Relaxed structures: FeGeOS

Films of FeGeOS with (010) faces were cut to different thicknesses. Each has the bulk's composition, and bare surfaces. Indices refer to the conventional cell of the ordered crystal (P212121). The in-plane lattice was held at the bulk's, and all atoms relaxed.

The (010) surface of FeGeOS (P212121), 3.6 Å film, spin-polarized, relaxed in PBEsol:
8
Lattice="7.4313 0 0 0 4.3313 0 0 0 15.4134" pbc="T T F"
S 7.163 1.951 6.432
O 3.215 0.344 7.066
Fe 6.925 4.148 7.065
Ge 4.791 3.887 7.349
Ge 2.641 1.721 8.064
Fe 0.507 1.982 8.348
O 4.216 2.51 8.348
S 0.269 4.117 8.982

The (010) surface of FeGeOS (P212121), 7.2 Å film, spin-polarized, relaxed in PBEsol:
16
Lattice="7.4313 0 0 0 4.3313 0 0 0 19.0066" pbc="T T F"
Ge 4.308 3.682 6.139
O 3.343 2.142 6.205
S 7.148 3.446 7.45
O 3.494 4.318 7.749
Ge 2.591 1.65 7.788
Fe 0.259 1.179 8.28
S 5.191 2.042 9.172
Fe 3.39 3.354 9.374
Fe 7.106 3.143 9.633
S 1.476 0.124 9.835
Fe 3.974 0.987 10.726
Ge 6.307 0.516 11.219
O 7.21 2.179 11.258
S 3.433 3.051 11.557
O 7.059 0.024 12.802
Ge 0.592 2.815 12.867
